Relaxed structures: Ca2SnTe3

A uniaxial stress strained Ca2SnTe3 along [010]. Positive strain is tensile. The atoms and the rest of the lattice relaxed, so that the only stress is the imposed one.

Ca2SnTe3 (Immm), relaxed in r2SCAN (our DFT code):
{"group": "Immm", "cell": {"a": 4.519, "b": 6.385, "c": 13.615}, "sites": [["Ca", "4i", 0, 0, 0.3343], ["Sn", "2a", 0, 0, 0], ["Te", "2d", 0, 0.5, 0], ["Te", "4j", 0, 0.5, 0.3326]]}

Ca2SnTe3 (Immm), -2% uniaxial strain along [010], relaxed in r2SCAN (our DFT code):
{"group": "Immm", "cell": {"a": 4.529, "b": 6.257, "c": 13.645}, "sites": [["Ca", "4i", 0, 0, 0.3344], ["Sn", "2a", 0, 0, 0], ["Te", "2d", 0, 0.5, 0], ["Te", "4j", 0, 0.5, 0.3329]]}

Ca2SnTe3 (Immm), -2% uniaxial strain along [010], relaxed in PBEsol (our DFT code):
{"group": "Immm", "cell": {"a": 4.464, "b": 6.175, "c": 13.466}, "sites": [["Ca", "4i", 0, 0, 0.3343], ["Sn", "2a", 0, 0, 0], ["Te", "2d", 0, 0.5, 0], ["Te", "4j", 0, 0.5, 0.3331]]}

Ca2SnTe3 (Immm), -2% uniaxial strain along [010], relaxed in LDA (SIESTA):
{"group": "Immm", "cell": {"a": 4.427, "b": 6.126, "c": 13.351}, "sites": [["Ca", "4i", 0, 0, 0.3346], ["Sn", "2a", 0, 0, 0], ["Te", "2d", 0, 0.5, 0], ["Te", "4j", 0, 0.5, 0.3316]]}

Ca2SnTe3 (Immm), -1% uniaxial strain along [010], relaxed in r2SCAN (our DFT code):
{"group": "Immm", "cell": {"a": 4.524, "b": 6.321, "c": 13.63}, "sites": [["Ca", "4i", 0, 0, 0.3343], ["Sn", "2a", 0, 0, 0], ["Te", "2d", 0, 0.5, 0], ["Te", "4j", 0, 0.5, 0.3328]]}

Ca2SnTe3 (Immm), -1% uniaxial strain along [010], relaxed in PBEsol (our DFT code):
{"group": "Immm", "cell": {"a": 4.46, "b": 6.238, "c": 13.453}, "sites": [["Ca", "4i", 0, 0, 0.3343], ["Sn", "2a", 0, 0, 0], ["Te", "2d", 0, 0.5, 0], ["Te", "4j", 0, 0.5, 0.3329]]}

Ca2SnTe3 (Immm), -1% uniaxial strain along [010], relaxed in LDA (SIESTA):
{"group": "Immm", "cell": {"a": 4.422, "b": 6.189, "c": 13.338}, "sites": [["Ca", "4i", 0, 0, 0.3346], ["Sn", "2a", 0, 0, 0], ["Te", "2d", 0, 0.5, 0], ["Te", "4j", 0, 0.5, 0.3315]]}

Ca2SnTe3 (Immm), +1% uniaxial strain along [010], relaxed in r2SCAN (our DFT code):
{"group": "Immm", "cell": {"a": 4.514, "b": 6.449, "c": 13.601}, "sites": [["Ca", "4i", 0, 0, 0.3343], ["Sn", "2a", 0, 0, 0], ["Te", "2d", 0, 0.5, 0], ["Te", "4j", 0, 0.5, 0.3325]]}

Ca2SnTe3 (Immm), +1% uniaxial strain along [010], relaxed in PBEsol (our DFT code):
{"group": "Immm", "cell": {"a": 4.451, "b": 6.365, "c": 13.427}, "sites": [["Ca", "4i", 0, 0, 0.3342], ["Sn", "2a", 0, 0, 0], ["Te", "2d", 0, 0.5, 0], ["Te", "4j", 0, 0.5, 0.3327]]}

Ca2SnTe3 (Immm), +1% uniaxial strain along [010], relaxed in LDA (SIESTA):
{"group": "Immm", "cell": {"a": 4.414, "b": 6.314, "c": 13.314}, "sites": [["Ca", "4i", 0, 0, 0.3345], ["Sn", "2a", 0, 0, 0], ["Te", "2d", 0, 0.5, 0], ["Te", "4j", 0, 0.5, 0.3313]]}

Ca2SnTe3 (Immm), +2% uniaxial strain along [010], relaxed in r2SCAN (our DFT code):
{"group": "Immm", "cell": {"a": 4.51, "b": 6.513, "c": 13.586}, "sites": [["Ca", "4i", 0, 0, 0.3343], ["Sn", "2a", 0, 0, 0], ["Te", "2d", 0, 0.5, 0], ["Te", "4j", 0, 0.5, 0.3324]]}

Ca2SnTe3 (Immm), +2% uniaxial strain along [010], relaxed in PBEsol (our DFT code):
{"group": "Immm", "cell": {"a": 4.447, "b": 6.428, "c": 13.414}, "sites": [["Ca", "4i", 0, 0, 0.3342], ["Sn", "2a", 0, 0, 0], ["Te", "2d", 0, 0.5, 0], ["Te", "4j", 0, 0.5, 0.3325]]}

Ca2SnTe3 (Immm), +2% uniaxial strain along [010], relaxed in LDA (SIESTA):
{"group": "Immm", "cell": {"a": 4.41, "b": 6.376, "c": 13.301}, "sites": [["Ca", "4i", 0, 0, 0.3345], ["Sn", "2a", 0, 0, 0], ["Te", "2d", 0, 0.5, 0], ["Te", "4j", 0, 0.5, 0.3312]]}

Ca2SnTe3 (Immm), +2% uniaxial strain along [010], other dimensions held, relaxed in r2SCAN (our DFT code):
{"group": "Immm", "cell": {"a": 4.519, "b": 6.513, "c": 13.616}, "sites": [["Ca", "4i", 0, 0, 0.3343], ["Sn", "2a", 0, 0, 0], ["Te", "2d", 0, 0.5, 0], ["Te", "4j", 0, 0.5, 0.3325]]}

Ca2SnTe3 (Immm), +2% uniaxial strain along [010], other dimensions held, relaxed in PBEsol (our DFT code):
{"group": "Immm", "cell": {"a": 4.456, "b": 6.428, "c": 13.44}, "sites": [["Ca", "4i", 0, 0, 0.3342], ["Sn", "2a", 0, 0, 0], ["Te", "2d", 0, 0.5, 0], ["Te", "4j", 0, 0.5, 0.3326]]}

Ca2SnTe3 (Immm), +2% uniaxial strain along [010], other dimensions held, relaxed in LDA (SIESTA):
{"group": "Immm", "cell": {"a": 4.418, "b": 6.376, "c": 13.326}, "sites": [["Ca", "4i", 0, 0, 0.3345], ["Sn", "2a", 0, 0, 0], ["Te", "2d", 0, 0.5, 0], ["Te", "4j", 0, 0.5, 0.3313]]}
